Relaxed structures: BiSbSeTe2

In a sheet of BiSbSeTe2, one Bi atom in 4 was replaced by Mg, Zn or Sn. All runs used one cell of 20 atoms, in which the atoms and the in-plane lattice relaxed.

Zn substituting for Bi in a sheet of BiSbSeTe2, 1 in 4, spin-polarized, relaxed in PBE:
20
Lattice="4.2674 7.3636 0 -8.5349 0 0 0 0 20.1516" pbc="T T F"
Te -4.209 5.062 6.444
Te -0.059 5.062 6.444
Te -2.134 1.164 6.504
Te -6.401 1.564 6.89
Zn 2.134 4.195 7.733
Sb -4.268 0.027 8.245
Sb 0.001 0.027 8.245
Bi -2.134 3.739 8.233
Se 2.134 5.709 9.837
Se -2.134 6.13 10.082
Se -4.134 2.329 10.213
Se -0.134 2.329 10.213
Sb -2.134 1.262 11.862
Bi -4.284 4.838 11.879
Bi 0.017 4.838 11.879
Sb -6.401 1.158 12.034
Te -2.134 3.507 13.659
Te -6.401 3.575 13.721
Te -4.228 7.323 13.699
Te -0.039 7.323 13.699

Sn substituting for Bi in a sheet of BiSbSeTe2, 1 in 4, spin-polarized, relaxed in PBE:
20
Lattice="4.2781 7.4165 0 -8.5562 0 0 0 0 20.1516" pbc="T T F"
Te -6.417 1.203 6.528
Te -2.139 1.169 6.482
Te -4.307 4.973 6.517
Te 0.029 4.973 6.517
Sb -4.275 7.384 8.18
Sb -0.003 7.384 8.18
Bi -2.139 3.716 8.276
Sn 2.139 3.711 8.319
Se 2.139 6.123 10.021
Se -4.334 2.491 10.074
Se 0.056 2.491 10.074
Se -2.139 6.192 10.055
Sb -6.417 1.275 11.945
Bi -4.287 4.936 11.859
Bi 0.009 4.936 11.859
Sb -2.139 1.264 11.977
Te -4.282 0.067 13.652
Te 0.004 0.067 13.652
Te -6.417 3.654 13.684
Te -2.139 3.661 13.667
